Zn2SiO4 (Cmmm)

Zn2SiO4 was derived from Zn2SnO4 (Cmmm; itself a constructed crystal) by replacing Sn by Si.

We optimised the atoms and lattice with plane-wave HSE06 in VASP, keeping the symmetry. We then ran RPA@r2SCAN (VASP) on the result. For comparison we relaxed it with r2SCAN (VASP).

Computing times, on virtual CPUs of a shared Intel Xeon server
Method | k-points | One run
HSE06 (VASP) | 3×3×5 | 5.1 min on 8 CPUs
r2SCAN (VASP) | 8×8×12 | 5 min on 2 CPUs
mTASK (VASP) | 8×8×12 | 21 min on 1 CPU
PBE0 (VASP) | 3×3×5 | 2.4 min on 4 CPUs
RPA@r2SCAN (VASP) | n/a | 36 min on 16 CPUs
One run is the wall time to compute the 7-atom cell from scratch, at fixed geometry with those k-points, plus any analysis of its bands, orbitals and charges, which differs between methods. Semilocal runs correct the energies, forces and stresses of HSE06 (VASP) and PBE0 (VASP) for a coarse k-mesh, and a single run's time leaves them out. The RPA's time for a cell covers about twenty starts of its program, on the primitive cell and several k-meshes, which count as one run.

A machine-learned potential finds that this structure, once disturbed, distorts and gains at least 229 meV per atom. The RPA's numerical error is about 5 meV per atom in a crystal with a clear gap and 15 in one without, or at times three times that, so it doesn't resolve smaller differences. The HSE06 k-mesh is coarse, which can put its gap about 0.05 eV off.

The crystal is orthorhombic (Cmmm). Its primitive cell in POSCAR format:
Zn2SiO4
1.0
2.655 -4.37 0
2.655 4.37 0
0 0 2.9127
O Zn Si
4 2 1
Direct
0.2681 0.2681 0
0.7319 0.7319 0
0.6931 0.3069 0.5
0.3069 0.6931 0.5
0.8337 0.1663 0
0.1663 0.8337 0
0.5 0.5 0.5

Zn has 4 O at 1.91 to 2.03 Å; Si has 6 O at 1.69 to 1.91 Å.

Property | Method and value
Band gap (eV) | HSE06 gives 3.78, r2SCAN gives 2.61
Formation energy (eV/atom) | HSE06 gives −1.938, r2SCAN gives −2.059, RPA@r2SCAN gives −2.110
Volume per atom (Å³) | HSE06 gives 9.66, r2SCAN gives 9.62
Harmonic-mean electron mass (m_e) | r2SCAN gives 0.283

In HSE06 the gap is indirect; the conduction edge is mainly O s and Zn s.

A sample of this composition has been made, with a cell that fits I-42d (Marumo et al., 1971).

At 0 K, the machine-learned potential SevenNet-0 finds it unstable, with imaginary vibration in a supercell of 56 atoms (down to 130i cm⁻¹).